Crystal record: La2ScGaO6 (P21/c)

La2ScGaO6 was built from La2ScInO6 (P21/c; itself made from GdScO3 by substitution) by replacing In by Ga.

The DFT code relaxed the cell in PBEsol, with the DFT code's soft PAW datasets, plane waves to 420 eV, Gaussian smearing of 0.02 eV. That geometry also served for the hybrid r2SCANh. A copy was also relaxed with the machine-learned potential MACE-MPA-0.

Computing times, on virtual CPUs of a shared Intel Xeon (Granite Rapids) server
Method | k-points | One run
PBEsol | 4×4×3 | 96 s on 1 CPU
r2SCANh | 3×2×2 | 12 min on 2 CPUs
MACE-MPA-0 | n/a | under 1 s on 1 CPU
One run is the wall time to compute the 20-atom cell from scratch, at fixed geometry with those k-points, plus any analysis of its bands, orbitals and charges, which differs between methods.

The r2SCANh k-mesh misses a band edge, which was reached by a step of 0.13 eV along the PBEsol bands.

Band gap (eV): PBEsol gives 4.29, r2SCANh gives 6.00
Formation energy (eV/atom): PBEsol gives −3.190, MACE-MPA-0 gives −3.265
Volume per atom (Å³): PBEsol gives 12.39, MACE-MPA-0 gives 12.84
Bulk modulus (GPa): PBEsol gives 171, MACE-MPA-0 gives 159

In PBEsol the gap is direct; the valence edge is mainly O p; the conduction edge is mainly Sc d, La f and La d.

At 0 K, PBEsol finds no imaginary vibration at the zone centre.

The crystal is monoclinic (P21/c). Its primitive cell in POSCAR format:
La2ScGaO6
1.0
0 -5.568 0.0109
-5.6297 0 0
0 5.5874 -7.9185
O Sc Ga La
12 2 2 4
Direct
0.1715 0.7065 0.4541
0.7519 0.7846 0.5461
0.8285 0.2065 0.0459
0.2481 0.2846 0.9539
0.8285 0.2935 0.5459
0.2481 0.2154 0.4539
0.1715 0.7935 0.9541
0.7519 0.7154 0.0461
0.6589 0.4784 0.7447
0.6589 0.0216 0.2447
0.3411 0.9784 0.7553
0.3411 0.5216 0.2553
0 0 0.5
0 0.5 0
0.5 0.5 0.5
0.5 0 0
0.2412 0.9614 0.2508
0.2412 0.5386 0.7508
0.7588 0.4614 0.2492
0.7588 0.0386 0.7492